Relaxed structures: CaBi2O6

In CaBi2O6, one Ca atom in 6 was replaced by Y, Ba or La. All runs used one cell of 54 atoms, in which the atoms and the lattice relaxed.

CaBi2O6 (P-31m), relaxed in r2SCAN+rVV10:
{"group": "P-31m", "cell": {"a": 5.524, "c": 4.941}, "sites": [["Bi", "2d", "1/3", "2/3", 0.5], ["Ca", "1a", 0, 0, 0], ["O", "6k", 0, 0.3598, 0.269]]}

Y substituting for Ca in CaBi2O6 (P-31m), 1 in 6, relaxed in r2SCAN:
{"group": "R-3m", "cell": {"a": 9.627, "c": 29.693}, "sites": [["Bi", "36i", 0.0004, 0.3327, 0.5837], ["Ca", "3b", 0, 0, 0.5], ["Ca", "6c", 0, 0, 0.1668], ["Ca", "6c", 0, 0, 0.3333], ["O", "18h", 0.0917, 0.5459, 0.2893], ["O", "18h", 0.0921, 0.5461, 0.454], ["O", "18h", 0.0931, 0.5465, 0.7882], ["O", "18h", 0.0935, 0.5467, 0.9554], ["O", "18h", 0.0944, 0.5472, 0.1212], ["O", "18h", 0.1028, 0.5514, 0.6222], ["Y", "3a", 0, 0, 0]]}

Y substituting for Ca in CaBi2O6 (P-31m), 1 in 6, relaxed in PBEsol:
{"group": "R-3m", "cell": {"a": 9.625, "c": 29.625}, "sites": [["Bi", "36i", 0.0004, 0.3327, 0.5837], ["Ca", "3b", 0, 0, 0.5], ["Ca", "6c", 0, 0, 0.1668], ["Ca", "6c", 0, 0, 0.3333], ["O", "18h", 0.0922, 0.5461, 0.2898], ["O", "18h", 0.0925, 0.5463, 0.4544], ["O", "18h", 0.0934, 0.5467, 0.7887], ["O", "18h", 0.094, 0.547, 0.9558], ["O", "18h", 0.0949, 0.5474, 0.1216], ["O", "18h", 0.1037, 0.5518, 0.6226], ["Y", "3a", 0, 0, 0]]}

Y substituting for Ca in CaBi2O6 (P-31m), 1 in 6, relaxed in r2SCAN+rVV10:
{"group": "R-3m", "cell": {"a": 9.611, "c": 29.362}, "sites": [["Bi", "36i", 0.0003, 0.3326, 0.5836], ["Ca", "3b", 0, 0, 0.5], ["Ca", "6c", 0, 0, 0.1669], ["Ca", "6c", 0, 0, 0.3333], ["O", "18h", 0.0917, 0.5458, 0.2897], ["O", "18h", 0.0924, 0.5462, 0.4545], ["O", "18h", 0.0932, 0.5466, 0.7887], ["O", "18h", 0.0936, 0.5468, 0.9557], ["O", "18h", 0.0947, 0.5474, 0.1216], ["O", "18h", 0.1027, 0.5513, 0.6224], ["Y", "3a", 0, 0, 0]]}

Y substituting for Ca in CaBi2O6 (P-31m), 1 in 6, relaxed in HSE06:
{"group": "R-3m", "cell": {"a": 9.576, "c": 29.921}, "sites": [["Bi", "36i", 0.0005, 0.3327, 0.5838], ["Ca", "3b", 0, 0, 0.5], ["Ca", "6c", 0, 0, 0.1668], ["Ca", "6c", 0, 0, 0.3332], ["O", "18h", 0.0909, 0.5454, 0.2887], ["O", "18h", 0.0911, 0.5456, 0.4531], ["O", "18h", 0.0922, 0.5461, 0.7874], ["O", "18h", 0.0926, 0.5463, 0.9547], ["O", "18h", 0.0935, 0.5468, 0.1204], ["O", "18h", 0.1022, 0.5511, 0.6218], ["Y", "3a", 0, 0, 0]]}

Ba substituting for Ca in CaBi2O6 (P-31m), 1 in 6, relaxed in r2SCAN:
{"group": "R-3m", "cell": {"a": 9.619, "c": 30.747}, "sites": [["Ba", "3a", 0, 0, 0], ["Bi", "36i", 0.0005, 0.3351, 0.9144], ["Ca", "3b", 0, 0, 0.5], ["Ca", "6c", 0, 0, 0.1667], ["Ca", "6c", 0, 0, 0.3331], ["O", "18h", 0.0751, 0.5376, 0.6191], ["O", "18h", 0.0916, 0.5458, 0.2856], ["O", "18h", 0.0918, 0.5459, 0.9522], ["O", "18h", 0.0934, 0.5467, 0.4566], ["O", "18h", 0.0935, 0.5468, 0.123], ["O", "18h", 0.0968, 0.5484, 0.7879]]}

Ba substituting for Ca in CaBi2O6 (P-31m), 1 in 6, relaxed in PBEsol:
{"group": "R-3m", "cell": {"a": 9.619, "c": 30.648}, "sites": [["Ba", "3a", 0, 0, 0], ["Bi", "36i", 0.0005, 0.335, 0.9145], ["Ca", "3b", 0, 0, 0.5], ["Ca", "6c", 0, 0, 0.1667], ["Ca", "6c", 0, 0, 0.3331], ["O", "18h", 0.076, 0.538, 0.6197], ["O", "18h", 0.0923, 0.5462, 0.9527], ["O", "18h", 0.0924, 0.5462, 0.286], ["O", "18h", 0.0938, 0.5469, 0.457], ["O", "18h", 0.0939, 0.5469, 0.1234], ["O", "18h", 0.0973, 0.5487, 0.7883]]}

Ba substituting for Ca in CaBi2O6 (P-31m), 1 in 6, relaxed in r2SCAN+rVV10:
{"group": "R-3m", "cell": {"a": 9.602, "c": 30.36}, "sites": [["Ba", "3a", 0, 0, 0], ["Bi", "36i", 0.0006, 0.3351, 0.9145], ["Ca", "3b", 0, 0, 0.5], ["Ca", "6c", 0, 0, 0.1667], ["Ca", "6c", 0, 0, 0.333], ["O", "18h", 0.0739, 0.5369, 0.6198], ["O", "18h", 0.092, 0.546, 0.9527], ["O", "18h", 0.0923, 0.5462, 0.2859], ["O", "18h", 0.0933, 0.5467, 0.1235], ["O", "18h", 0.0934, 0.5467, 0.457], ["O", "18h", 0.0977, 0.5489, 0.7881]]}

Ba substituting for Ca in CaBi2O6 (P-31m), 1 in 6, relaxed in HSE06:
{"group": "R-3m", "cell": {"a": 9.565, "c": 31.014}, "sites": [["Ba", "3a", 0, 0, 0], ["Bi", "36i", 0.0004, 0.3349, 0.9144], ["Ca", "3b", 0, 0, 0.5], ["Ca", "6c", 0, 0, 0.1667], ["Ca", "6c", 0, 0, 0.3331], ["O", "18h", 0.0767, 0.5383, 0.6182], ["O", "18h", 0.0905, 0.5453, 0.2849], ["O", "18h", 0.0909, 0.5454, 0.9515], ["O", "18h", 0.0926, 0.5463, 0.4558], ["O", "18h", 0.0927, 0.5464, 0.1222], ["O", "18h", 0.0948, 0.5474, 0.7875]]}

La substituting for Ca in CaBi2O6 (P-31m), 1 in 6, relaxed in r2SCAN:
{"group": "R-3m", "cell": {"a": 9.642, "c": 30.157}, "sites": [["Bi", "36i", 0.0007, 0.3348, 0.0844], ["Ca", "3b", 0, 0, 0.5], ["Ca", "6c", 0, 0, 0.1669], ["Ca", "6c", 0, 0, 0.3332], ["La", "3a", 0, 0, 0], ["O", "18h", 0.0904, 0.5452, 0.2878], ["O", "18h", 0.0918, 0.5459, 0.6207], ["O", "18h", 0.0927, 0.5463, 0.4551], ["O", "18h", 0.0929, 0.5464, 0.9539], ["O", "18h", 0.0947, 0.5473, 0.1222], ["O", "18h", 0.0951, 0.5475, 0.7881]]}

La substituting for Ca in CaBi2O6 (P-31m), 1 in 6, relaxed in PBEsol:
{"group": "R-3m", "cell": {"a": 9.639, "c": 30.079}, "sites": [["Bi", "36i", 0.0007, 0.3326, 0.4176], ["Ca", "3b", 0, 0, 0.5], ["Ca", "6c", 0, 0, 0.1668], ["Ca", "6c", 0, 0, 0.3332], ["La", "3a", 0, 0, 0], ["O", "18h", 0.0911, 0.5456, 0.2883], ["O", "18h", 0.093, 0.5465, 0.4554], ["O", "18h", 0.0932, 0.5466, 0.6212], ["O", "18h", 0.0934, 0.5467, 0.9544], ["O", "18h", 0.095, 0.5475, 0.1225], ["O", "18h", 0.0953, 0.5477, 0.7886]]}

La substituting for Ca in CaBi2O6 (P-31m), 1 in 6, relaxed in r2SCAN+rVV10:
{"group": "R-3m", "cell": {"a": 9.626, "c": 29.813}, "sites": [["Bi", "36i", 0.0006, 0.3348, 0.0845], ["Ca", "3b", 0, 0, 0.5], ["Ca", "6c", 0, 0, 0.1669], ["Ca", "6c", 0, 0, 0.3332], ["La", "3a", 0, 0, 0], ["O", "18h", 0.0907, 0.5454, 0.2881], ["O", "18h", 0.0912, 0.5456, 0.6211], ["O", "18h", 0.0928, 0.5464, 0.4556], ["O", "18h", 0.093, 0.5465, 0.9542], ["O", "18h", 0.0947, 0.5474, 0.1227], ["O", "18h", 0.0956, 0.5478, 0.7885]]}
